Relaxed structures: Pd3Te2

The amount of Cd in Pd3Te2 was varied, by putting it in place of one Pd atom (9-fold site) in cells of 30, 20 and 10 atoms. In each cell the atoms and the lattice relaxed.

Cd substituting for Pd (9-fold site) in Pd3Te2 (Cmcm), 5.56% Cd, relaxed in r2SCAN:
{"group": "Amm2", "cell": {"a": 7.983, "b": 11.823, "c": 12.828}, "sites": [["Cd", "2a", 0, 0, 0.8118], ["Pd", "2b", 0.5, 0, 0.8666], ["Pd", "4c", 0.1808, 0, 0.9995], ["Pd", "4c", 0.3187, 0, 0.6725], ["Pd", "4d", 0, 0.1705, 0.2973], ["Pd", "4e", 0.5, 0.1561, 0.3687], ["Pd", "8f", 0.1822, 0.1691, 0.4939], ["Pd", "8f", 0.3194, 0.1653, 0.1703], ["Te", "2a", 0, 0, 0.5839], ["Te", "2b", 0.5, 0, 0.0734], ["Te", "4c", 0.2462, 0, 0.3297], ["Te", "4d", 0, 0.1672, 0.0907], ["Te", "4e", 0.5, 0.1647, 0.5771], ["Te", "8f", 0.2635, 0.1764, 0.8341]]}

Cd substituting for Pd (9-fold site) in Pd3Te2 (Cmcm), 5.56% Cd, relaxed in PBEsol:
{"group": "Amm2", "cell": {"a": 7.913, "b": 11.76, "c": 12.566}, "sites": [["Cd", "2a", 0, 0, 0.8114], ["Pd", "2b", 0.5, 0, 0.865], ["Pd", "4c", 0.1835, 0, 0.9999], ["Pd", "4c", 0.3139, 0, 0.671], ["Pd", "4d", 0, 0.1718, 0.2993], ["Pd", "4e", 0.5, 0.155, 0.3675], ["Pd", "8f", 0.1851, 0.1688, 0.4959], ["Pd", "8f", 0.317, 0.1654, 0.1688], ["Te", "2a", 0, 0, 0.5816], ["Te", "2b", 0.5, 0, 0.0744], ["Te", "4c", 0.2443, 0, 0.3295], ["Te", "4d", 0, 0.1673, 0.0902], ["Te", "4e", 0.5, 0.1644, 0.5781], ["Te", "8f", 0.265, 0.1761, 0.8345]]}

Cd substituting for Pd (9-fold site) in Pd3Te2 (Cmcm), 5.56% Cd, relaxed in HSE06:
{"group": "Amm2", "cell": {"a": 7.997, "b": 11.68, "c": 12.757}, "sites": [["Cd", "2a", 0, 0, 0.8109], ["Pd", "2b", 0.5, 0, 0.8672], ["Pd", "4c", 0.1816, 0, 0.0011], ["Pd", "4c", 0.3183, 0, 0.6708], ["Pd", "4d", 0, 0.171, 0.2969], ["Pd", "4e", 0.5, 0.155, 0.3692], ["Pd", "8f", 0.183, 0.1702, 0.4953], ["Pd", "8f", 0.3189, 0.1659, 0.1693], ["Te", "2a", 0, 0, 0.5826], ["Te", "2b", 0.5, 0, 0.0737], ["Te", "4c", 0.2457, 0, 0.3291], ["Te", "4d", 0, 0.1668, 0.091], ["Te", "4e", 0.5, 0.1643, 0.5773], ["Te", "8f", 0.265, 0.1773, 0.8341]]}

Cd substituting for Pd (9-fold site) in Pd3Te2 (Cmcm), 8.33% Cd, relaxed in r2SCAN:
20
Lattice="-1.9552 6.4232 0 7.9524 0.0416 0 -3.9762 -0.0208 -7.9618" pbc="T T T"
Pd -1.85 2.103 -7.409
Pd 1.993 2.074 -7.429
Te -3.931 3.125 -5.971
Te 0.07 3.353 -5.971
Pd 0.007 5.997 -5.971
Cd -3.998 6.084 -5.971
Pd -1.85 2.103 -4.534
Pd 1.993 2.074 -4.513
Te 0.091 0.02 -3.894
Te 1.865 6.404 -3.873
Pd 3.982 4.361 -3.522
Pd 0.027 4.361 -3.345
Pd 5.919 0.482 -2.107
Te 2.003 3.136 -1.971
Te 5.979 3.157 -2.009
Pd 1.943 0.461 -1.874
Pd 4.004 4.381 -0.636
Pd 0.006 4.34 -0.459
Te 4.067 0.04 -0.087
Te 5.841 6.425 -0.108

Cd substituting for Pd (9-fold site) in Pd3Te2 (Cmcm), 8.33% Cd, relaxed in PBEsol:
20
Lattice="-1.9512 6.2915 0 7.9102 0.0328 0 -3.9551 -0.0164 -7.8907" pbc="T T T"
Pd -1.869 2.068 -7.358
Pd 1.965 2.064 -7.387
Te 3.982 3.074 -5.918
Te 0.05 3.281 -5.918
Pd 0.007 5.903 -5.918
Cd -3.969 5.956 -5.918
Pd -1.869 2.068 -4.478
Pd 1.965 2.064 -4.449
Te 0.097 0.013 -3.855
Te 1.863 6.285 -3.836
Pd 3.958 4.249 -3.503
Pd 0.031 4.242 -3.35
Pd 5.901 0.448 -2.08
Te 1.993 3.081 -1.951
Te 5.949 3.097 -1.995
Pd 1.946 0.431 -1.865
Pd 3.986 4.259 -0.596
Pd 0.003 4.232 -0.443
Te 4.052 0.029 -0.09
Te 5.818 6.301 -0.109

Cd substituting for Pd (9-fold site) in Pd3Te2 (Cmcm), 8.33% Cd, relaxed in HSE06:
20
Lattice="-1.9219 6.3858 0 7.8772 0.0596 0 -3.9386 -0.0298 -7.9612" pbc="T T T"
Pd -1.824 2.111 -7.413
Pd 1.968 2.071 -7.434
Te 3.981 3.142 -5.971
Te 0.075 3.333 -5.971
Cd -3.938 6.035 -5.971
Pd 0.034 5.955 -5.971
Pd -1.824 2.111 -4.529
Pd 1.968 2.071 -4.508
Te 0.103 0.024 -3.883
Te 1.849 6.371 -3.867
Pd 3.949 4.329 -3.529
Pd 0.042 4.334 -3.342
Pd 5.865 0.503 -2.113
Te 1.995 3.133 -1.966
Te 5.933 3.162 -2.015
Pd 1.926 0.473 -1.867
Pd 3.981 4.364 -0.639
Pd 0.01 4.299 -0.451
Te 4.042 0.053 -0.098
Te 5.787 6.4 -0.114

Cd substituting for Pd (9-fold site) in Pd3Te2 (Cmcm), 16.7% Cd, relaxed in r2SCAN (doubtful):
10
Lattice="4.0716 0.0271 0 2.0778 6.4531 0 0 0 7.9937" pbc="T T T"
Pd 1.814 2.103 0.536
Te 3.904 3.237 1.999
Cd 4.397 6.167 1.999
Pd 1.814 2.103 3.462
Te 2.265 6.425 4.182
Pd 4.076 4.346 4.559
Pd 2.259 0.443 5.996
Te 2.047 3.132 5.996
Pd 4.076 4.346 7.433
Te 2.265 6.425 7.809

Cd substituting for Pd (9-fold site) in Pd3Te2 (Cmcm), 16.7% Cd, relaxed in PBEsol:
10
Lattice="4.0454 0.0328 0 2.0743 6.3369 0 0 0 7.8946" pbc="T T T"
Pd 1.846 2.07 0.513
Te 3.903 3.146 1.974
Cd 4.333 6.035 1.974
Pd 1.846 2.07 3.436
Te 2.219 6.318 4.135
Pd 4.081 4.276 4.474
Pd 2.199 0.439 5.922
Te 2.062 3.107 5.922
Pd 4.081 4.276 7.369
Te 2.219 6.318 7.708

Cd substituting for Pd (9-fold site) in Pd3Te2 (Cmcm), 16.7% Cd, relaxed in HSE06:
10
Lattice="4.0451 0.0138 0 2.0434 6.4042 0 0 0 7.98" pbc="T T T"
Pd 1.825 2.091 0.527
Te 3.893 3.175 1.996
Cd 4.348 6.085 1.996
Pd 1.825 2.091 3.464
Te 2.23 6.384 4.183
Pd 4.008 4.296 4.544
Pd 2.241 0.451 5.986
Te 1.997 3.127 5.986
Pd 4.008 4.296 7.427
Te 2.23 6.384 7.788
